Relaxed structures: MoIr2Al8

One point defect at a time was put into MoIr2Al8: Mo vacancy; Al-on-Ir antisite; O interstitial. The perfect cell has 44 atoms. Its lattice was held, and the atoms relaxed.

MoIr2Al8 (Immm), relaxed in r2SCAN:
{"group": "Immm", "cell": {"a": 4.06, "b": 7.442, "c": 10.96}, "sites": [["Al", "4h", 0, 0.187, 0.5], ["Al", "4j", 0, 0.5, 0.3533], ["Al", "8l", 0, 0.2809, 0.16], ["Ir", "4i", 0, 0, 0.298], ["Mo", "2a", 0, 0, 0]]}

MoIr2Al8 (Immm), relaxed in PBEsol:
{"group": "Immm", "cell": {"a": 4.06, "b": 7.434, "c": 10.934}, "sites": [["Al", "4h", 0, 0.1867, 0.5], ["Al", "4j", 0, 0.5, 0.3538], ["Al", "8l", 0, 0.2816, 0.1594], ["Ir", "4i", 0, 0, 0.2975], ["Mo", "2a", 0, 0, 0]]}

MoIr2Al8 (Immm), relaxed in r2SCAN+rVV10:
{"group": "Immm", "cell": {"a": 4.055, "b": 7.426, "c": 10.945}, "sites": [["Al", "4h", 0, 0.1871, 0.5], ["Al", "4j", 0, 0.5, 0.3533], ["Al", "8l", 0, 0.2812, 0.1599], ["Ir", "4i", 0, 0, 0.298], ["Mo", "2a", 0, 0, 0]]}

A neutral Mo vacancy in MoIr2Al8 (Immm), 44-atom cell, relaxed in r2SCAN:
{"group": "Fmmm", "cell": {"a": 8.121, "b": 14.885, "c": 21.92}, "sites": [["Al", "16m", 0, 0.0936, 0.2499], ["Al", "16m", 0, 0.1385, 0.4178], ["Al", "16m", 0, 0.1405, 0.0727], ["Al", "16m", 0, 0.2468, 0.1748], ["Al", "16n", 0.2402, 0, 0.0692], ["Al", "16o", 0.2366, 0.1595, 0.5], ["Al", "32p", 0.2491, 0.1078, 0.1686], ["Ir", "8i", 0, 0, 0.1448], ["Ir", "8i", 0, 0, 0.3504], ["Ir", "16j", 0.25, 0.25, 0.1012], ["Mo", "4b", 0, 0, 0.5], ["Mo", "8f", 0.25, 0.25, 0.25]]}

A neutral Mo vacancy in MoIr2Al8 (Immm), 44-atom cell, relaxed in PBEsol:
{"group": "Fmmm", "cell": {"a": 8.121, "b": 14.868, "c": 21.868}, "sites": [["Al", "16m", 0, 0.0934, 0.2499], ["Al", "16m", 0, 0.1388, 0.4177], ["Al", "16m", 0, 0.1412, 0.0725], ["Al", "16m", 0, 0.2467, 0.1755], ["Al", "16n", 0.2393, 0, 0.0687], ["Al", "16o", 0.2356, 0.1598, 0.5], ["Al", "32p", 0.2492, 0.1074, 0.169], ["Ir", "8i", 0, 0, 0.1448], ["Ir", "8i", 0, 0, 0.3507], ["Ir", "16j", 0.25, 0.25, 0.1016], ["Mo", "4b", 0, 0, 0.5], ["Mo", "8f", 0.25, 0.25, 0.25]]}

A neutral Mo vacancy in MoIr2Al8 (Immm), 44-atom cell, relaxed in r2SCAN+rVV10:
{"group": "Fmmm", "cell": {"a": 8.109, "b": 14.853, "c": 21.889}, "sites": [["Al", "16m", 0, 0.0936, 0.2499], ["Al", "16m", 0, 0.1386, 0.4178], ["Al", "16m", 0, 0.1405, 0.0726], ["Al", "16m", 0, 0.2467, 0.1748], ["Al", "16n", 0.2399, 0, 0.069], ["Al", "16o", 0.2363, 0.1595, 0.5], ["Al", "32p", 0.2492, 0.1076, 0.1686], ["Ir", "8i", 0, 0, 0.1449], ["Ir", "8i", 0, 0, 0.3505], ["Ir", "16j", 0.25, 0.25, 0.1012], ["Mo", "4b", 0, 0, 0.5], ["Mo", "8f", 0.25, 0.25, 0.25]]}

A neutral Al-on-Ir antisite in MoIr2Al8 (Immm), 44-atom cell, relaxed in r2SCAN:
{"group": "Fmm2", "cell": {"a": 8.121, "b": 14.885, "c": 21.92}, "sites": [["Al", "4a", 0, 0, 0.8497], ["Al", "8c", 0, 0.094, 0.249], ["Al", "8c", 0, 0.0991, 0.7464], ["Al", "8c", 0, 0.1405, 0.5812], ["Al", "8c", 0, 0.1409, 0.4205], ["Al", "8c", 0, 0.1413, 0.0786], ["Al", "8c", 0, 0.1442, 0.9238], ["Al", "8c", 0, 0.2468, 0.1763], ["Al", "8c", 0, 0.2478, 0.8231], ["Al", "8d", 0.2455, 0, 0.4287], ["Al", "8d", 0.2495, 0, 0.5726], ["Al", "16e", 0.2422, 0.1128, 0.3299], ["Al", "16e", 0.246, 0.1558, 0.5011], ["Al", "16e", 0.2483, 0.1094, 0.169], ["Ir", "4a", 0, 0, 0.1477], ["Ir", "4a", 0, 0, 0.3506], ["Ir", "4a", 0, 0, 0.6488], ["Ir", "8b", 0.25, 0.25, 0.101], ["Ir", "8b", 0.25, 0.25, 0.4004], ["Mo", "4a", 0, 0, 0.0003], ["Mo", "4a", 0, 0, 0.5008], ["Mo", "8b", 0.25, 0.25, 0.2492]]}

A neutral Al-on-Ir antisite in MoIr2Al8 (Immm), 44-atom cell, relaxed in PBEsol:
{"group": "Fmm2", "cell": {"a": 8.121, "b": 14.868, "c": 21.868}, "sites": [["Al", "4a", 0, 0, 0.8495], ["Al", "8c", 0, 0.0937, 0.2489], ["Al", "8c", 0, 0.0988, 0.7464], ["Al", "8c", 0, 0.1408, 0.581], ["Al", "8c", 0, 0.1411, 0.4207], ["Al", "8c", 0, 0.1417, 0.0783], ["Al", "8c", 0, 0.1445, 0.9243], ["Al", "8c", 0, 0.247, 0.1765], ["Al", "8c", 0, 0.2479, 0.823], ["Al", "8d", 0.246, 0, 0.4288], ["Al", "8d", 0.2492, 0, 0.5725], ["Al", "16e", 0.2425, 0.1124, 0.3296], ["Al", "16e", 0.2456, 0.156, 0.5011], ["Al", "16e", 0.2483, 0.109, 0.1694], ["Ir", "4a", 0, 0, 0.1474], ["Ir", "4a", 0, 0, 0.3509], ["Ir", "4a", 0, 0, 0.6483], ["Ir", "8b", 0.25, 0.25, 0.1014], ["Ir", "8b", 0.25, 0.25, 0.4002], ["Mo", "4a", 0, 0, 0.0008], ["Mo", "4a", 0, 0, 0.5007], ["Mo", "8b", 0.25, 0.25, 0.2491]]}

A neutral Al-on-Ir antisite in MoIr2Al8 (Immm), 44-atom cell, relaxed in r2SCAN+rVV10:
{"group": "Fmm2", "cell": {"a": 8.109, "b": 14.853, "c": 21.889}, "sites": [["Al", "4a", 0, 0, 0.8498], ["Al", "8c", 0, 0.094, 0.249], ["Al", "8c", 0, 0.099, 0.7465], ["Al", "8c", 0, 0.1406, 0.5812], ["Al", "8c", 0, 0.141, 0.4205], ["Al", "8c", 0, 0.1414, 0.0785], ["Al", "8c", 0, 0.1444, 0.9239], ["Al", "8c", 0, 0.2469, 0.1763], ["Al", "8c", 0, 0.2479, 0.8231], ["Al", "8d", 0.2455, 0, 0.4287], ["Al", "8d", 0.2495, 0, 0.5726], ["Al", "16e", 0.2423, 0.1126, 0.3298], ["Al", "16e", 0.2459, 0.1558, 0.5011], ["Al", "16e", 0.2483, 0.1093, 0.1691], ["Ir", "4a", 0, 0, 0.1476], ["Ir", "4a", 0, 0, 0.3506], ["Ir", "4a", 0, 0, 0.6488], ["Ir", "8b", 0.25, 0.25, 0.1011], ["Ir", "8b", 0.25, 0.25, 0.4003], ["Mo", "4a", 0, 0, 0.0002], ["Mo", "4a", 0, 0, 0.5008], ["Mo", "8b", 0.25, 0.25, 0.2492]]}

A neutral O interstitial in MoIr2Al8 (Immm), 44-atom cell, relaxed in r2SCAN:
45
Lattice="-8.1207 0 0 4.0603 -7.4424 0 -4.0603 0 10.96" pbc="T T T"
Mo -4.062 -7.435 0.027
Al -2.02 -5.132 0.044
Al 2.041 -5.132 0.034
Al -6.092 -2.359 0.026
Mo -0.001 -7.435 0.05
Al -2.031 -2.359 0.052
Al -6.095 -0.061 1.618
Al -2.03 -0.016 1.605
Al -4.043 -5.35 1.792
Al 0.005 -5.338 1.786
Al -4.062 -2.066 1.775
Al -0.002 -2.104 1.788
Ir -6.092 -3.702 2.245
Ir -2.029 -3.744 2.28
Ir 0.004 -7.409 3.306
Ir -8.13 -0.008 3.261
Al -2.016 -5.885 3.73
Al -6.041 -5.803 3.677
Al -2.03 -1.587 3.719
Al -6.097 -1.617 3.811
Al -4.069 -3.651 3.851
Al 0.01 -3.73 3.921
Al -4.16 -6.183 5.519
Al 0.235 -6.147 5.519
O -2.358 -5.669 5.519
Mo -6.031 -3.836 5.519
Mo -2.036 -3.44 5.519
Al -8.209 -1.428 5.519
Al -3.981 -1.412 5.519
Al -8.111 -3.73 7.117
Al -4.069 -3.651 7.187
Al -6.097 -1.617 7.226
Al -2.016 -5.885 7.307
Al -2.03 -1.587 7.319
Al -6.041 -5.803 7.361
Ir 0.004 -7.409 7.732
Ir -8.13 -0.008 7.777
Ir -6.092 -3.702 8.792
Ir -2.029 -3.744 8.758
Al -4.043 -5.35 9.246
Al -8.123 -2.104 9.25
Al -8.115 -5.338 9.251
Al -4.062 -2.066 9.262
Al -6.095 -0.061 9.42
Al -10.151 -0.016 9.433

A neutral O interstitial in MoIr2Al8 (Immm), 44-atom cell, relaxed in PBEsol:
45
Lattice="-8.1208 0 0 4.0604 -7.4341 0 -4.0604 0 10.9341" pbc="T T T"
Mo -4.062 -7.424 0.028
Mo -0.001 -7.424 0.049
Al -2.019 -5.127 0.044
Al 2.041 -5.127 0.033
Al -6.091 -2.362 0.026
Al -2.03 -2.362 0.051
Al -6.095 -0.066 1.609
Al -2.03 -0.016 1.597
Al -4.046 -5.337 1.777
Al 0.007 -5.326 1.774
Al -4.062 -2.071 1.768
Al -0.001 -2.105 1.779
Ir -6.091 -3.698 2.248
Ir -2.027 -3.737 2.276
Ir -8.129 -0.005 3.247
Ir 0.001 -7.403 3.288
Al -2.016 -5.878 3.711
Al -6.047 -5.803 3.676
Al -2.03 -1.578 3.715
Al -6.096 -1.612 3.814
Al -4.064 -3.663 3.853
Al 0.012 -3.728 3.923
Al -4.166 -6.168 5.506
Al 0.213 -6.14 5.506
O -2.35 -5.646 5.506
Mo -6.026 -3.832 5.506
Mo -2.033 -3.436 5.506
Al -8.214 -1.419 5.506
Al -3.979 -1.412 5.506
Al -8.109 -3.728 7.089
Al -4.064 -3.663 7.159
Al -6.096 -1.612 7.198
Al -2.016 -5.878 7.301
Al -6.047 -5.803 7.335
Al -2.03 -1.578 7.297
Ir 0.001 -7.403 7.723
Ir -8.129 -0.005 7.764
Ir -2.027 -3.737 8.736
Ir -6.091 -3.698 8.764
Al -8.113 -5.326 9.237
Al -4.046 -5.337 9.234
Al -8.122 -2.105 9.232
Al -4.062 -2.071 9.244
Al -6.095 -0.066 9.403
Al -10.151 -0.016 9.415

A neutral O interstitial in MoIr2Al8 (Immm), 44-atom cell, relaxed in r2SCAN+rVV10:
45
Lattice="-8.1091 0 0 4.0545 -7.4264 0 -4.0545 0 10.9447" pbc="T T T"
Mo -4.056 -7.419 0.028
Mo -0.001 -7.419 0.05
Al -2.017 -5.122 0.044
Al 2.037 -5.122 0.034
Al -6.083 -2.352 0.026
Al -2.028 -2.352 0.052
Al -6.087 -0.062 1.616
Al -2.028 -0.016 1.604
Al -4.039 -5.336 1.788
Al 0.006 -5.325 1.782
Al -4.055 -2.064 1.772
Al -0.002 -2.101 1.784
Ir -6.083 -3.694 2.243
Ir -2.026 -3.735 2.276
Ir 0.003 -7.393 3.3
Ir -8.119 -0.007 3.256
Al -2.014 -5.872 3.722
Al -6.034 -5.792 3.675
Al -2.027 -1.582 3.716
Al -4.062 -3.645 3.847
Al -6.088 -1.612 3.807
Al 0.011 -3.723 3.916
Al -4.153 -6.168 5.511
Al 0.225 -6.13 5.511
O -2.349 -5.663 5.511
Mo -6.021 -3.823 5.511
Mo -2.032 -3.439 5.511
Al -8.195 -1.425 5.511
Al -3.977 -1.408 5.511
Al -8.099 -3.723 7.106
Al -4.062 -3.645 7.175
Al -6.088 -1.612 7.215
Al -2.014 -5.872 7.3
Al -6.034 -5.792 7.347
Al -2.027 -1.582 7.306
Ir 0.003 -7.393 7.722
Ir -8.119 -0.007 7.766
Ir -2.026 -3.735 8.746
Ir -6.083 -3.694 8.779
Al -8.103 -5.325 9.241
Al -4.039 -5.336 9.235
Al -8.111 -2.101 9.238
Al -4.055 -2.064 9.25
Al -6.087 -0.062 9.406
Al -10.137 -0.016 9.419
